Relaxed structures: WMoN2

In WMoN2, one Mo atom in 9 was replaced by Ti or In. All runs used one cell of 36 atoms, in which the atoms and the lattice relaxed.

Ti substituting for Mo in WMoN2 (P3m1), 1 in 9, relaxed in PBEsol (VASP):
{"group": "R3m", "cell": {"a": 8.797, "c": 18.698}, "sites": [["Mo", "3a", 0, 0, 0.0575], ["Mo", "3a", 0, 0, 0.7229], ["Mo", "18c", 0.0069, 0.3353, 0.7282], ["N", "3a", 0, 0, 0.2925], ["N", "3a", 0, 0, 0.6175], ["N", "3a", 0, 0, 0.952], ["N", "9b", 0.1048, 0.5524, 0.1176], ["N", "9b", 0.1067, 0.2134, 0.1211], ["N", "9b", 0.1073, 0.2145, 0.7874], ["N", "18c", 0.0013, 0.336, 0.2893], ["Ti", "3a", 0, 0, 0.3986], ["W", "9b", 0.1091, 0.5545, 0.2228], ["W", "9b", 0.1092, 0.5546, 0.5589], ["W", "9b", 0.1106, 0.2211, 0.2268]]}

In substituting for Mo in WMoN2 (P3m1), 1 in 9, relaxed in PBEsol (VASP):
{"group": "R3m", "cell": {"a": 8.846, "c": 18.818}, "sites": [["In", "3a", 0, 0, 0.0518], ["Mo", "3a", 0, 0, 0.3866], ["Mo", "3a", 0, 0, 0.7213], ["Mo", "18c", 0.0075, 0.3385, 0.0631], ["N", "3a", 0, 0, 0.283], ["N", "3a", 0, 0, 0.6182], ["N", "3a", 0, 0, 0.9348], ["N", "9b", 0.0827, 0.5413, 0.7974], ["N", "9b", 0.1048, 0.2097, 0.4547], ["N", "9b", 0.107, 0.214, 0.7817], ["N", "18c", 0.0009, 0.3179, 0.957], ["W", "9b", 0.0959, 0.548, 0.8993], ["W", "9b", 0.1035, 0.5517, 0.5516], ["W", "9b", 0.1083, 0.5542, 0.2265]]}
